Orthorhombic BaCrSi2O7 from first principles

The starting structure is that of BaVSi2O7 (Ama2), with V replaced by Cr.

VASP relaxed the atoms and the lattice in PBE+U, with PBE PAW potentials (O, Si, Cr_pv, Ba_sv_GW), a 520 eV cutoff, Gaussian smearing of 0.05 eV, U = 3.7 eV on Cr d and 3×5×5 k-points along the computed cell's own vectors. r2SCAN was run once at that geometry, with no U, from the same starting spins. Its potential for Cr has the 3p shell in the core. The spins are collinear and spin–orbit coupling is left out, so no moment has an orbital part. An atom's moment is the part within a sphere round it, so the atoms' moments needn't add up to the cell's. In a test, such moments on V to Ni lay typically 0.2 to 0.4 μB from measured ordered moments. In a test, a search of spin orders like the one below ended with antiparallel spins for three in four known antiferromagnets, and with parallel ones for seven in eight ferromagnets.

Computing times, on virtual CPUs of a shared server
Method | k-points | Work | Runs | Total CPU time
PBE+U (VASP) | 3×5×5 | 1 cell of 22 atoms, relaxed | 4 | 86 min
r2SCAN (VASP) | 3×5×5 | 1 cell of 22 atoms, fixed geometry | 1 | 59 min
A total includes any relaxation, mostly from another method's geometry, and further runs for band edges, spin states, other properties or references, whose cells and meshes can differ.

The PBE+U formation energy is against the pure elements, each relaxed by the same method but with no U on Cr. It includes the fitted corrections of Wang et al. (2021) that the Materials Project uses: −0.687 eV for each O and −1.999 eV for each Cr. In a test on known compounds, such values lay typically 0.05 eV per atom from measured enthalpies, and over 0.18 in one case of ten. It doesn't show whether the crystal is stable against other compounds.

The crystal is orthorhombic (Cmcm). Its 22-atom cell in POSCAR format:
BaCrSi2O7
1.0
7.162 0 0
0 7.7249 2.7101
0 -7.7249 2.7101
O Si Cr Ba
14 4 2 2
Direct
0.4382 0.1159 0.4117
0.5618 0.4117 0.1159
0.0618 0.1159 0.4117
0.9382 0.4117 0.1159
0.5 0.5125 0.5125
0 0.5125 0.5125
0.75 0.0173 0.0078
0.25 0.0078 0.0173
0.75 0.3816 0.6435
0.25 0.6435 0.3816
0.4382 0.6134 0.9092
0.5618 0.9092 0.6134
0.0618 0.6134 0.9092
0.9382 0.9092 0.6134
0.5234 0.4091 0.6159
0.4766 0.6159 0.4091
0.9766 0.4091 0.6159
0.0234 0.6159 0.4091
0.75 0.1245 0.9006
0.25 0.9006 0.1245
0.75 0.8081 0.217
0.25 0.217 0.8081

Spin moments in μB, in the same order of atoms:
PBE+U: −0.01 −0.01 −0.01 −0.01 0.00 0.00 −0.15 −0.15 0.00 0.00 −0.01 −0.01 −0.01 −0.01 0.00 0.00 0.00 0.00 2.14 2.14 0.00 0.00
r2SCAN: 0.00 0.00 0.00 0.00 0.00 0.00 −0.12 −0.12 0.00 0.00 0.00 0.00 0.00 0.00 0.01 0.01 0.01 0.01 2.05 2.05 0.00 0.00

Net spin moment of the 22-atom cell: PBE+U gives 4.00 μB, r2SCAN gives 4.01 μB
Formation energy: PBE+U gives −2.942 eV/atom
Volume: PBE+U gives 13.63 Å³ per atom

In PBE+U the state given has parallel spins, and a gap at the computed k-points. Its spins started with sizes of 4 μB on Cr. The crystal was first relaxed from a start with parallel spins, and one other pattern of signs was then tried at that geometry. The first state is the one given. The other had antiparallel spins that cancel, and lay within 1 meV per atom of Cr of it, above or below. So small a difference leaves the true order open. The relaxation kept the symmetry of the atoms and their starting spins. Any distortions of under 0.02 Å were then averaged out. The crystal started in the space group Ama2 and ended in Cmcm.